Relaxed structures: CrTe

Films of CrTe with (11-20) faces were cut to different thicknesses. Each has the bulk's composition, and bare surfaces. The in-plane lattice was held at the bulk's, and all atoms relaxed.

CrTe (P63/mmc), spin-polarized, relaxed in PBEsol:
{"group": "P6_3/mmc", "cell": {"a": 4.037, "c": 5.929}, "sites": [["Cr", "2a", 0, 0, 0], ["Te", "2d", "1/3", "2/3", 0.75]]}

The (11-20) surface of CrTe (P63/mmc), 4.0 Å film, spin-polarized, relaxed in PBEsol:
8
Lattice="5.929 0 0 0 6.9922 0 0 0 15.0185" pbc="T T F"
Te 1.482 1.748 6.15
Te 4.447 5.244 6.15
Cr 0 0 7.509
Cr 2.965 0 7.509
Cr 0 3.496 7.509
Cr 2.965 3.496 7.509
Te 4.447 1.748 8.869
Te 1.482 5.244 8.869

The (11-20) surface of CrTe (P63/mmc), 6.1 Å film, spin-polarized, relaxed in PBEsol:
12
Lattice="5.929 0 0 0 6.9922 0 0 0 17.037" pbc="T T F"
Te 1.482 1.248 6.44
Te 4.447 5.745 6.44
Cr 0 3.496 6.713
Cr 2.965 3.496 6.713
Cr 0 0 8.518
Cr 2.965 0 8.518
Te 4.447 2.227 8.518
Te 1.482 4.765 8.518
Cr 0 3.496 10.324
Cr 2.965 3.496 10.324
Te 1.482 1.248 10.597
Te 4.447 5.745 10.597

The (11-20) surface of CrTe (P63/mmc), 8.1 Å film, spin-polarized, relaxed in PBEsol:
16
Lattice="5.929 0 0 0 6.9922 0 0 0 19.0554" pbc="T T F"
Te 1.482 1.301 6.342
Te 4.447 5.691 6.342
Cr 0 3.496 6.835
Cr 2.965 3.496 6.835
Cr 0 0 8.304
Cr 2.965 0 8.304
Te 4.447 2.279 8.688
Te 1.482 4.713 8.688
Te 1.482 1.217 10.368
Te 4.447 5.775 10.368
Cr 0 3.496 10.752
Cr 2.965 3.496 10.752
Cr 0 0 12.22
Cr 2.965 0 12.22
Te 4.447 2.195 12.713
Te 1.482 4.797 12.713
